Relaxed structures: AlAs

In AlAs, one As atom in 36 was replaced by Si or Ge. All runs used one cell of 72 atoms, in which the atoms and the lattice relaxed.

Si substituting for As in AlAs (P63/mmc), 1 in 36, relaxed in r2SCAN:
{"group": "P-6m2", "cell": {"a": 11.28, "c": 11.814}, "sites": [["Al", "6n", 0.2211, 0.1105, 0.1214], ["Al", "6n", 0.2217, 0.1109, 0.3738], ["Al", "6n", 0.2224, 0.4447, 0.1251], ["Al", "6n", 0.2224, 0.4448, 0.3754], ["Al", "6n", 0.5556, 0.1112, 0.1253], ["Al", "6n", 0.5558, 0.1115, 0.3749], ["As", "1b", 0, 0, 0.5], ["As", "1c", "1/3", "2/3", 0], ["As", "1d", "1/3", "2/3", 0.5], ["As", "1e", "2/3", "1/3", 0], ["As", "1f", "2/3", "1/3", 0.5], ["As", "6l", 0.0008, 0.3354, 0], ["As", "6m", 0.333, 0.0003, 0.5], ["As", "6n", 0.1111, 0.2222, 0.2491], ["As", "6n", 0.1112, 0.5556, 0.2506], ["As", "6n", 0.4437, 0.2218, 0.2493], ["Si", "1a", 0, 0, 0]]}

Si substituting for As in AlAs (P63/mmc), 1 in 36, relaxed in PBEsol:
{"group": "P-6m2", "cell": {"a": 11.21, "c": 11.915}, "sites": [["Al", "6n", 0.2211, 0.1105, 0.1231], ["Al", "6n", 0.222, 0.111, 0.3745], ["Al", "6n", 0.2223, 0.4446, 0.3756], ["Al", "6n", 0.2224, 0.4447, 0.1252], ["Al", "6n", 0.5557, 0.1113, 0.1257], ["Al", "6n", 0.5557, 0.1114, 0.3751], ["As", "1b", 0, 0, 0.5], ["As", "1c", "1/3", "2/3", 0], ["As", "1d", "1/3", "2/3", 0.5], ["As", "1e", "2/3", "1/3", 0], ["As", "1f", "2/3", "1/3", 0.5], ["As", "6l", 0.0005, 0.3347, 0], ["As", "6m", 0.3334, 0.0005, 0.5], ["As", "6n", 0.1112, 0.5556, 0.2504], ["As", "6n", 0.1113, 0.2226, 0.2497], ["As", "6n", 0.4439, 0.2219, 0.2495], ["Si", "1a", 0, 0, 0]]}

Ge substituting for As in AlAs (P63/mmc), 1 in 36, relaxed in r2SCAN:
{"group": "P-6m2", "cell": {"a": 11.272, "c": 11.842}, "sites": [["Al", "6n", 0.2218, 0.1109, 0.3743], ["Al", "6n", 0.2224, 0.4448, 0.1252], ["Al", "6n", 0.2224, 0.4449, 0.3756], ["Al", "6n", 0.2247, 0.1123, 0.1237], ["Al", "6n", 0.5556, 0.1112, 0.3753], ["Al", "6n", 0.5556, 0.1112, 0.1254], ["As", "1b", 0, 0, 0.5], ["As", "1c", "1/3", "2/3", 0], ["As", "1d", "1/3", "2/3", 0.5], ["As", "1e", "2/3", "1/3", 0], ["As", "1f", "2/3", "1/3", 0.5], ["As", "6l", 0.0007, 0.3351, 0], ["As", "6m", 0.3329, 0.0002, 0.5], ["As", "6n", 0.1111, 0.5556, 0.2505], ["As", "6n", 0.1112, 0.2223, 0.2492], ["As", "6n", 0.4446, 0.2223, 0.2499], ["Ge", "1a", 0, 0, 0]]}

Ge substituting for As in AlAs (P63/mmc), 1 in 36, relaxed in PBEsol:
{"group": "P-6m2", "cell": {"a": 11.207, "c": 11.932}, "sites": [["Al", "6n", 0.2219, 0.1109, 0.3749], ["Al", "6n", 0.2223, 0.4446, 0.3756], ["Al", "6n", 0.2224, 0.4448, 0.1253], ["Al", "6n", 0.2248, 0.1124, 0.1253], ["Al", "6n", 0.5555, 0.111, 0.3756], ["Al", "6n", 0.5557, 0.1114, 0.1257], ["As", "1b", 0, 0, 0.5], ["As", "1c", "1/3", "2/3", 0], ["As", "1d", "1/3", "2/3", 0.5], ["As", "1e", "2/3", "1/3", 0], ["As", "1f", "2/3", "1/3", 0.5], ["As", "6l", 0.0004, 0.3343, 0], ["As", "6m", 0.3332, 0.0003, 0.5], ["As", "6n", 0.111, 0.5555, 0.2502], ["As", "6n", 0.1113, 0.2227, 0.2498], ["As", "6n", 0.445, 0.2225, 0.2502], ["Ge", "1a", 0, 0, 0]]}
